Relaxed structures: ScNb2VB4

The Sc and Nb atoms of ScNb2VB4 were arranged in different patterns on the sites that they share. All patterns used one cell of 16 atoms with 6 of these sites, and the atoms and the lattice relaxed.

ScNb2VB4 (Pm), relaxed in PBE:
{"group": "Pm", "cell": {"a": 3.312, "b": 6.217, "c": 4.658, "beta": 110.81}, "sites": [["B", "1a", 0.5572, 0, 0.1145], ["B", "1b", 0.5577, 0.5, 0.1154], ["B", "2c", 0.4443, 0.2415, 0.8887], ["Nb", "2c", 0.146, 0.2438, 0.2922], ["Sc", "1b", 0.8529, 0.5, 0.7057], ["V", "1a", 0.8608, 0, 0.7212]]}

ScNb2VB4 (Pm), relaxed in r2SCAN+rVV10:
{"group": "Pm", "cell": {"a": 3.3, "b": 6.199, "c": 4.642, "beta": 110.81}, "sites": [["B", "1a", 0.5574, 0, 0.1149], ["B", "1b", 0.5582, 0.5, 0.1163], ["B", "2c", 0.444, 0.2411, 0.8879], ["Nb", "2c", 0.1465, 0.2437, 0.2933], ["Sc", "1b", 0.8526, 0.5, 0.705], ["V", "1a", 0.8602, 0, 0.72]]}

ScNb2VB4 (P1), P1 order with 59% unlike pairs, relaxed in r2SCAN+rVV10:
16
Lattice="0.0058 1.6521 -4.3476 6.2065 -0.0046 -0.01 0.0106 -4.9318 -4.3383" pbc="T T T"
Nb 1.529 -3.269 -7.41
Nb 4.698 -3.281 -7.426
Nb 3.122 -1.651 -5.583
V 0.014 -1.649 -5.515
B 1.512 -3.278 -4.855
B 4.702 -3.282 -4.858
B 4.702 -0.001 -4.873
B 1.512 -0.006 -4.816
B 6.209 -3.303 -3.9
B 3.135 0.011 -3.867
B 6.209 0.01 -3.889
B 3.128 -3.295 -3.831
Nb 4.695 -1.655 -3.066
Sc 1.532 -1.645 -3.013
Sc 3.092 0 -1.287
V 6.199 0.015 -1.224

ScNb2VB4 (P1), P1 order with 50% unlike pairs, relaxed in PBE:
16
Lattice="0.0049 1.6495 -4.3501 6.227 0.0054 -0.0049 -0.0009 -4.9778 -4.3612" pbc="T T T"
Nb 4.708 -3.309 -7.454
Sc 1.532 -3.328 -7.405
V 0.01 -1.636 -5.562
Nb 3.118 -1.644 -5.608
B 4.708 -3.294 -4.874
B 1.517 -0.035 -4.866
B 4.71 -0.025 -4.872
B 1.514 -3.276 -4.82
B 6.22 -3.292 -3.901
B 3.137 -0.04 -3.878
B 6.226 -0.028 -3.909
B 3.129 -3.293 -3.841
Nb 1.53 -1.684 -3.062
Nb 4.7 -1.672 -3.074
Sc 3.104 0.004 -1.263
V 6.212 -0.025 -1.182

ScNb2VB4 (P1), P1 order with 50% unlike pairs, relaxed in r2SCAN+rVV10:
16
Lattice="0.0053 1.643 -4.3327 6.2117 0.0058 -0.0054 -0.0008 -4.9605 -4.3446" pbc="T T T"
Sc 1.53 -3.317 -7.373
Nb 4.698 -3.296 -7.422
Nb 3.11 -1.637 -5.589
V 0.01 -1.628 -5.544
B 4.699 -3.282 -4.859
B 4.701 -0.025 -4.858
B 1.507 -3.265 -4.807
B 1.512 -0.034 -4.85
B 6.206 -3.281 -3.881
B 3.13 -0.04 -3.858
B 6.211 -0.029 -3.892
B 3.122 -3.283 -3.824
Nb 4.689 -1.667 -3.06
Nb 1.525 -1.68 -3.046
Sc 3.095 0.004 -1.261
V 6.197 -0.027 -1.182

ScNb2VB4 (P1), relaxed in PBE:
16
Lattice="-0.0018 1.6497 -4.3883 6.2107 0 0.0027 -0.0019 -4.9475 -4.3877" pbc="T T T"
Nb 4.682 -3.297 -7.483
Sc 1.511 -3.298 -7.435
Nb 3.115 -1.649 -5.622
V 6.197 -1.649 -5.572
B 1.526 -3.298 -4.878
B 4.685 -3.298 -4.927
B 1.526 0.001 -4.878
B 4.685 0 -4.927
B 6.192 -3.298 -3.973
B 6.192 0 -3.974
B 3.127 -3.298 -3.895
B 3.127 0 -3.895
Nb 4.683 -1.648 -3.095
Sc 1.513 -1.649 -3.047
Nb 3.117 0 -1.234
V 6.199 -0.001 -1.184

ScNb2VB4 (P1), relaxed in r2SCAN+rVV10:
16
Lattice="-0.0014 1.6438 -4.3729 6.1922 0.0001 0.002 -0.0014 -4.9299 -4.3724" pbc="T T T"
Nb 4.669 -3.286 -7.453
Sc 1.507 -3.286 -7.404
Nb 3.105 -1.643 -5.605
V 6.179 -1.644 -5.557
B 1.52 -3.286 -4.866
B 4.673 -3.287 -4.912
B 1.52 0.001 -4.866
B 4.673 0 -4.912
B 6.175 -3.286 -3.958
B 6.175 0 -3.958
B 3.118 -3.286 -3.879
B 3.118 0 -3.88
Nb 4.671 -1.643 -3.081
Sc 1.509 -1.643 -3.031
Nb 3.106 0 -1.233
V 6.181 0 -1.185
